Relaxed structures: KCoF3

A uniaxial stress strained KCoF3 along [001]. Positive strain is tensile. The atoms and the rest of the lattice relaxed, so that the only stress is the imposed one.

KCoF3 (P4/mmm), spin-polarized, relaxed in r2SCAN (VASP):
{"group": "P4/mmm", "cell": {"a": 4.019, "c": 4.061}, "sites": [["Co", "1d", 0.5, 0.5, 0.5], ["F", "1c", 0.5, 0.5, 0], ["F", "2e", 0, 0.5, 0.5], ["K", "1a", 0, 0, 0]]}

KCoF3 (P4/mmm), -0.75% uniaxial strain along [001], spin-polarized, relaxed in r2SCAN (VASP):
{"group": "P4/mmm", "cell": {"a": 4.025, "c": 4.031}, "sites": [["Co", "1d", 0.5, 0.5, 0.5], ["F", "1c", 0.5, 0.5, 0], ["F", "2e", 0, 0.5, 0.5], ["K", "1a", 0, 0, 0]]}

KCoF3 (P4/mmm), -0.75% uniaxial strain along [001], spin-polarized, relaxed in PBEsol (VASP):
{"group": "P4/mmm", "cell": {"a": 4.012, "c": 4.029}, "sites": [["Co", "1d", 0.5, 0.5, 0.5], ["F", "1c", 0.5, 0.5, 0], ["F", "2e", 0, 0.5, 0.5], ["K", "1a", 0, 0, 0]]}

KCoF3 (P4/mmm), +0.75% uniaxial strain along [001], spin-polarized, relaxed in r2SCAN (VASP):
{"group": "P4/mmm", "cell": {"a": 4.013, "c": 4.092}, "sites": [["Co", "1d", 0.5, 0.5, 0.5], ["F", "1c", 0.5, 0.5, 0], ["F", "2e", 0, 0.5, 0.5], ["K", "1a", 0, 0, 0]]}

KCoF3 (P4/mmm), +0.75% uniaxial strain along [001], spin-polarized, relaxed in PBEsol (VASP):
{"group": "P4/mmm", "cell": {"a": 3.996, "c": 4.09}, "sites": [["Co", "1d", 0.5, 0.5, 0.5], ["F", "1c", 0.5, 0.5, 0], ["F", "2e", 0, 0.5, 0.5], ["K", "1a", 0, 0, 0]]}

KCoF3 (P4/mmm), +1.5% uniaxial strain along [001], spin-polarized, relaxed in r2SCAN (VASP):
{"group": "P4/mmm", "cell": {"a": 4.007, "c": 4.122}, "sites": [["Co", "1d", 0.5, 0.5, 0.5], ["F", "1c", 0.5, 0.5, 0], ["F", "2e", 0, 0.5, 0.5], ["K", "1a", 0, 0, 0]]}

KCoF3 (P4/mmm), +1.5% uniaxial strain along [001], spin-polarized, relaxed in PBEsol (VASP):
{"group": "P4/mmm", "cell": {"a": 3.989, "c": 4.12}, "sites": [["Co", "1d", 0.5, 0.5, 0.5], ["F", "1c", 0.5, 0.5, 0], ["F", "2e", 0, 0.5, 0.5], ["K", "1a", 0, 0, 0]]}

KCoF3 (P4/mmm), +1.5% uniaxial strain along [001], other dimensions held, spin-polarized, relaxed in r2SCAN (VASP):
{"group": "P4/mmm", "cell": {"a": 4.019, "c": 4.122}, "sites": [["Co", "1d", 0.5, 0.5, 0.5], ["F", "1c", 0.5, 0.5, 0], ["F", "2e", 0, 0.5, 0.5], ["K", "1a", 0, 0, 0]]}

KCoF3 (P4/mmm), +1.5% uniaxial strain along [001], other dimensions held, spin-polarized, relaxed in PBEsol (VASP):
{"group": "P4/mmm", "cell": {"a": 4.004, "c": 4.12}, "sites": [["Co", "1d", 0.5, 0.5, 0.5], ["F", "1c", 0.5, 0.5, 0], ["F", "2e", 0, 0.5, 0.5], ["K", "1a", 0, 0, 0]]}
